Computed properties of Ti3Zn5 (P4/mmm)

This crystal was derived from Ti3Pd5 (P4/mmm) by replacing Pd by Zn.

We optimised the atoms and lattice with plane-wave PBEsol in VASP, keeping the symmetry. We then ran r2SCAN+rVV10 (VASP) on the result. For comparison we relaxed it with the machine-learned potential PET-OMat-S.

Computing times, on virtual CPUs of a shared server
Method | k-points | One run
PBEsol (VASP) | 11×11×3 | 2.2 min on 4 CPUs
r2SCAN+rVV10 (VASP) | 11×11×3 | 21 min on 6 CPUs
PET-OMat-S | n/a | under 1 s on 1 CPU
One run is the wall time to compute the 8-atom cell from scratch, at fixed geometry with those k-points, plus any analysis of its bands, orbitals and charges, which differs between methods.

The cell's proportions changed by 55% as it relaxed. The density of states is a broadened average over interpolated bands, and can be 20% or more from the value at the Fermi level itself. The spins were started parallel, and another order may lie lower.

data_Ti3Zn5
_symmetry_space_group_name_H-M 'P4/mmm'
_symmetry_Int_Tables_number 123
_cell_length_a 2.783
_cell_length_b 2.783
_cell_length_c 15.017
_cell_angle_alpha 90
_cell_angle_beta 90
_cell_angle_gamma 90
loop_
_atom_site_label
_atom_site_fract_x
_atom_site_fract_y
_atom_site_fract_z
Ti1 0.5 0.5 0.1275
Ti2 0 0 0.5
Zn1 0 0 0.2554
Zn2 0.5 0.5 0.3724
Zn3 0 0 0

Property | Method and value
Formation energy (eV/atom) | PBEsol gives −0.203, PET-OMat-S gives −0.191
Spin moment per atom (μB) | PBEsol gives 0.07, r2SCAN+rVV10 gives 0.34
Volume per atom (Å³) | PBEsol gives 14.54, PET-OMat-S gives 15.32
Bulk modulus (GPa) | PET-OMat-S gives 98
Density of states at E_F (states/eV per atom) | PBEsol gives 0.80, r2SCAN+rVV10 gives 0.38

It has no band gap in PBEsol, and the states at the Fermi level are mainly Ti d. With 15×15×4 k-points in place of 11×11×3, PBEsol gives a spin moment per atom of 0.00 μB.

At 0 K, PET-OMat-S finds no imaginary vibration in a supercell of 32 atoms.